Relaxed structures: TiO2

In TiO2, one Ti atom in 16 was replaced by Sr or Rh. All runs used one cell of 48 atoms, in which the atoms and the lattice relaxed.

Sr substituting for Ti in TiO2 (P42/mnm), 1 in 16, spin-polarized, relaxed in r2SCAN:
48
Lattice="-4.5954 4.6039 6.0091 4.6923 4.6878 6.0192 -4.6085 4.6179 -6.0301" pbc="T T T"
O -3.212 6.011 -3.048
Ti -4.591 4.631 -2.914
Ti -2.301 6.89 -1.573
Ti -6.842 7.073 -1.509
O -1.306 3.077 -0.031
Ti -4.626 4.679 0
O -3.218 5.963 -0.03
O -1.49 7.641 -0.036
O -6.046 7.901 -0.005
Ti -2.236 2.442 1.495
O 0.991 3.771 1.471
O -0.861 5.472 1.458
Ti -2.236 6.892 1.451
O -3.671 8.328 1.473
O -5.377 10.175 1.48
O 1.039 8.33 1.767
O -1.091 10.258 1.948
O -1.352 3.284 3.009
Ti 0.121 4.664 3.003
O -3.158 5.994 3.029
O 1.422 6.067 2.97
O -1.332 7.8 2.952
O -5.984 7.855 2.968
Ti -4.629 9.122 2.994
O -3.131 10.705 2.987
Ti -2.213 6.916 4.438
O 0.939 3.716 4.496
O -0.782 5.55 4.506
Ti 2.353 6.981 4.527
O -3.62 8.371 4.476
O 0.986 8.373 4.54
O -5.445 10.096 4.476
O -0.833 10.219 4.575
Ti 0.117 4.688 6.047
Sr 4.535 4.844 6.04
O 1.559 6.01 5.989
O -2.942 6.164 5.99
O -1.269 7.904 5.997
Ti -4.433 9.343 5.973
O -3.163 10.743 6.002
Ti -2.141 7.03 7.41
O 1.001 8.375 7.465
O -0.828 10.204 7.458
Ti -2.279 11.664 7.513
Ti 0.067 9.287 8.945
O -1.34 7.821 9.036
O -0.948 10.294 10.105
O 1.032 8.257 10.244

Sr substituting for Ti in TiO2 (P42/mnm), 1 in 16, spin-polarized, relaxed in PBEsol:
48
Lattice="-4.5936 4.6014 5.9756 4.6697 4.663 5.9869 -4.6082 4.6174 -5.9992" pbc="T T T"
O -3.215 6.004 -3.045
Ti -4.578 4.611 -2.898
Ti -2.312 6.874 -1.564
Ti -6.87 7.033 -1.516
O -1.309 3.078 -0.021
Ti -4.633 4.682 -0.007
O -3.22 5.959 -0.031
O -1.496 7.629 -0.039
O -6.044 7.893 -0.017
Ti -2.246 6.882 1.445
Ti -2.27 2.422 1.495
O 0.98 3.757 1.466
O -0.874 5.461 1.454
Ti -6.948 6.983 1.487
O -3.679 8.31 1.461
O -5.388 10.167 1.468
O 1.015 8.309 1.749
O -1.099 10.233 1.939
O -1.341 7.791 2.933
O -5.981 7.857 2.947
O -1.366 3.273 2.991
Ti 0.104 4.65 2.988
O -3.164 5.983 3.01
O 1.406 6.051 2.952
Ti -4.599 9.15 2.979
O -3.146 10.671 2.968
Ti -2.222 6.902 4.42
O 0.927 3.697 4.47
O -0.793 5.539 4.479
Ti 2.345 6.964 4.502
O 0.967 8.348 4.52
O -3.626 8.354 4.451
O -5.457 10.082 4.451
O -0.858 10.195 4.548
Ti 0.093 4.654 6.006
Sr 4.508 4.823 6.006
O 1.539 5.989 5.959
O -2.95 6.144 5.958
O -1.287 7.887 5.958
Ti -4.452 9.31 5.952
O -3.181 10.713 5.963
Ti -2.148 7.01 7.378
O 0.972 8.351 7.42
O -0.856 10.185 7.413
Ti 0.05 9.265 8.89
O -1.354 7.808 8.991
O -0.966 10.275 10.048
O 1.002 8.24 10.19

Rh substituting for Ti in TiO2 (P42/mnm), 1 in 16, spin-polarized, relaxed in r2SCAN:
48
Lattice="-4.6007 4.601 5.9188 4.5905 4.5905 5.919 -4.601 4.6007 -5.9188" pbc="T T T"
O -3.204 6.004 -2.951
Ti -2.311 2.31 -1.475
Ti -6.898 6.898 -1.475
Ti -2.319 6.89 -1.488
O -1.405 3.197 0.005
Ti -0.009 4.599 0.001
O -3.194 6.015 0.005
O -6.012 7.804 0.005
O -1.395 7.813 0.006
Rh -0.015 9.193 0.005
O 0.89 3.696 1.483
O -0.909 5.499 1.483
Ti -2.319 6.889 1.494
O -3.709 8.299 1.483
O 0.904 8.275 1.528
O -5.512 10.098 1.483
O -0.933 10.112 1.528
Ti -0.015 9.193 2.943
O -1.406 3.202 2.965
Ti -0.009 4.599 2.96
O -3.204 6.004 2.961
O 1.386 5.994 2.964
O -6.006 7.803 2.965
O -1.416 7.792 2.968
Ti -4.609 9.2 2.96
O -3.215 10.595 2.964
O 0.892 3.699 4.446
O -0.911 5.497 4.446
Ti -2.302 6.907 4.431
O -3.711 8.297 4.446
O -5.51 10.101 4.446
O 0.881 8.298 4.453
O -0.911 10.089 4.453
Ti -0.009 4.599 5.92
O -3.225 5.984 5.924
O 1.391 5.993 5.924
O -1.427 7.782 5.924
Ti -0.015 9.193 5.916
O -3.216 10.599 5.924
Ti -2.301 6.907 7.413
Ti 2.275 6.905 7.398
O 0.881 8.298 7.396
O -0.91 10.089 7.396
Ti -2.303 11.483 7.398
O -1.416 7.792 8.879
Ti -0.015 9.193 8.895
O 0.902 8.276 10.32
O -0.933 10.111 10.32

Rh substituting for Ti in TiO2 (P42/mnm), 1 in 16, spin-polarized, relaxed in PBEsol:
48
Lattice="-4.5991 4.5993 5.8819 4.5853 4.5853 5.8821 -4.5993 4.5991 -5.8819" pbc="T T T"
O -3.206 6 -2.935
Ti -2.317 6.888 -1.481
O -1.407 3.199 0.005
Ti -0.012 4.594 -0.004
O -3.195 6.01 0.005
O -6.006 7.799 0.005
O -1.398 7.807 0.007
Rh -0.018 9.187 0.006
O 0.888 3.693 1.475
O -0.911 5.496 1.475
Ti -2.319 6.887 1.478
O -3.709 8.294 1.475
O 0.903 8.266 1.51
O -5.512 10.093 1.475
O -0.939 10.108 1.51
O -1.406 3.2 2.947
Ti -0.011 4.594 2.937
O -3.205 6 2.947
O 1.383 5.989 2.946
O -6.005 7.799 2.947
O -1.416 7.789 2.946
Ti -4.611 9.194 2.937
Ti -0.018 9.187 2.919
O -3.216 10.588 2.946
O 0.89 3.695 4.418
O -0.913 5.495 4.418
Ti -2.303 6.902 4.401
Ti 2.267 6.902 4.418
O -3.711 8.293 4.418
O 0.876 8.292 4.423
O -5.51 10.096 4.418
O -0.913 10.081 4.423
Ti -2.304 11.472 4.418
Ti -0.012 4.594 5.878
O -3.225 5.981 5.889
O 1.384 5.99 5.887
O -1.427 7.778 5.887
Ti -0.018 9.187 5.885
O -3.215 10.589 5.887
Ti -2.304 6.901 7.36
Ti 2.265 6.903 7.353
O 0.876 8.293 7.353
O -0.912 10.082 7.353
Ti -2.302 11.47 7.353
O -1.416 7.789 8.828
Ti -0.018 9.187 8.852
O 0.902 8.266 10.265
O -0.939 10.107 10.265

Rh substituting for Ti in TiO2 (P42/mnm), 1 in 16, spin-polarized, relaxed in r2SCAN+D3(BJ):
48
Lattice="-4.5876 4.5869 5.9102 4.5768 4.5768 5.9096 -4.5869 4.5876 -5.9102" pbc="T T T"
O -3.196 5.985 -2.949
Ti -2.305 2.307 -1.471
Ti -6.874 6.876 -1.471
Ti -2.312 6.869 -1.485
O -1.4 3.188 0.003
Ti -0.006 4.588 0.003
O -3.186 5.995 0.004
O -5.993 7.781 0.003
O -1.392 7.789 0.003
Rh -0.015 9.166 0.004
Ti -2.305 2.308 1.479
O 0.887 3.684 1.479
O -0.907 5.484 1.479
Ti -6.873 6.877 1.479
Ti -2.312 6.869 1.492
O 0.902 8.25 1.523
O -3.697 8.274 1.479
O -5.497 10.069 1.479
O -0.932 10.083 1.523
Ti -0.015 9.166 2.941
O -1.401 3.193 2.958
Ti -0.006 4.588 2.958
O -3.196 5.985 2.955
O 1.381 5.975 2.959
O -5.988 7.78 2.958
O -1.411 7.77 2.962
Ti -4.594 9.175 2.958
O -3.207 10.562 2.959
O 0.889 3.686 4.438
O -0.91 5.482 4.438
Ti -2.296 6.885 4.424
O -3.7 8.271 4.438
O 0.879 8.272 4.444
O -5.495 10.071 4.438
O -0.909 10.06 4.444
Ti -0.006 4.588 5.913
O -3.216 5.966 5.913
O 1.386 5.974 5.914
O -1.421 7.76 5.915
Ti -0.016 9.165 5.913
O -3.208 10.567 5.914
Ti -2.296 6.885 7.402
O 0.879 8.272 7.383
O -0.91 10.06 7.383
O -1.412 7.77 8.866
Ti -0.016 9.165 8.885
O 0.901 8.249 10.304
O -0.932 10.082 10.304
